Relaxed structures: TiN

Biaxial strain was applied to TiN in the (001) plane. Positive strain is tensile. The atoms and the rest of the lattice relaxed, so that the only stress is the imposed one.

TiN (Fm-3m), -1.5% biaxial strain in the (001) plane, relaxed in PBEsol (Quantum ESPRESSO):
{"group": "I4/mmm", "cell": {"a": 2.928, "c": 4.233}, "sites": [["N", "2b", 0, 0, 0.5], ["Ti", "2a", 0, 0, 0]]}

TiN (Fm-3m), -0.75% biaxial strain in the (001) plane, relaxed in PBEsol (Quantum ESPRESSO):
{"group": "I4/mmm", "cell": {"a": 2.951, "c": 4.219}, "sites": [["N", "2b", 0, 0, 0.5], ["Ti", "2a", 0, 0, 0]]}

TiN (Fm-3m), +0.75% biaxial strain in the (001) plane, relaxed in PBEsol (Quantum ESPRESSO):
{"group": "I4/mmm", "cell": {"a": 2.995, "c": 4.191}, "sites": [["N", "2b", 0, 0, 0.5], ["Ti", "2a", 0, 0, 0]]}

TiN (Fm-3m), +1.5% biaxial strain in the (001) plane, relaxed in PBEsol (Quantum ESPRESSO):
{"group": "I4/mmm", "cell": {"a": 3.018, "c": 4.179}, "sites": [["N", "2b", 0, 0, 0.5], ["Ti", "2a", 0, 0, 0]]}

TiN (Fm-3m), +1.5% biaxial strain in the (001) plane, other dimensions held, relaxed in PBEsol (Quantum ESPRESSO):
{"group": "I4/mmm", "cell": {"a": 3.018, "c": 4.205}, "sites": [["N", "2b", 0, 0, 0.5], ["Ti", "2a", 0, 0, 0]]}
